Relaxed structures: Sn2S3Se

The amount of Br in strained Sn2S3Se was varied, by putting it in place of one S atom (site 2 of 3) in cells of 24 and 12 atoms. In each cell the atoms and the lattice normal to the strained plane relaxed.

Sn2S3Se (P3m1), under -1% of biaxial strain in the (0001) plane, relaxed in PBE+D3(BJ) (GPAW):
{"group": "P3m1", "cell": {"a": 3.669, "c": 11.788}, "sites": [["S", "1a", 0, 0, 0.3719], ["S", "1c", "2/3", "1/3", 0.1332], ["S", "1c", "2/3", "1/3", 0.6223], ["Se", "1a", 0, 0, 0.8685], ["Sn", "1b", "1/3", "2/3", 0.0074], ["Sn", "1b", "1/3", "2/3", 0.4968]]}

Br substituting for S (site 2 of 3) in Sn2S3Se (P3m1), under -1% of biaxial strain in the (0001) plane, 8.33% Br, relaxed in PBE+D3(BJ) (GPAW):
{"group": "P3m1", "cell": {"a": 7.338, "c": 12.018}, "sites": [["Br", "1a", 0, 0, 0.3555], ["S", "1b", "1/3", "2/3", 0.1284], ["S", "1b", "1/3", "2/3", 0.6339], ["S", "3d", 0.0041, 0.5021, 0.3764], ["S", "3d", 0.3318, 0.1659, 0.6222], ["S", "3d", 0.3349, 0.1675, 0.1279], ["Se", "1a", 0, 0, 0.8684], ["Se", "3d", 0.5, 0, 0.8675], ["Sn", "1c", "2/3", "1/3", 0.0034], ["Sn", "1c", "2/3", "1/3", 0.4958], ["Sn", "3d", 0.1668, 0.3335, 0.0045], ["Sn", "3d", 0.1732, 0.3463, 0.5063]]}

Br substituting for S (site 2 of 3) in Sn2S3Se (P3m1), under -1% of biaxial strain in the (0001) plane, 16.7% Br, relaxed in PBE+D3(BJ) (GPAW):
12
Lattice="-3.6692 0 0 1.8346 3.1777 0 0 0 -24.2271" pbc="T T T"
Sn 0 0 -24.097
Se -1.835 1.059 -22.459
S 0 2.118 -19.56
Sn 0 0 -18.081
S -1.835 1.059 -16.609
S 0 2.118 -13.799
Sn 0 0 -12.315
Se -1.835 1.059 -10.67
S 0 2.118 -7.834
Sn 0 0 -6.359
Br -1.835 1.059 -4.337
S 0 2.118 -1.356
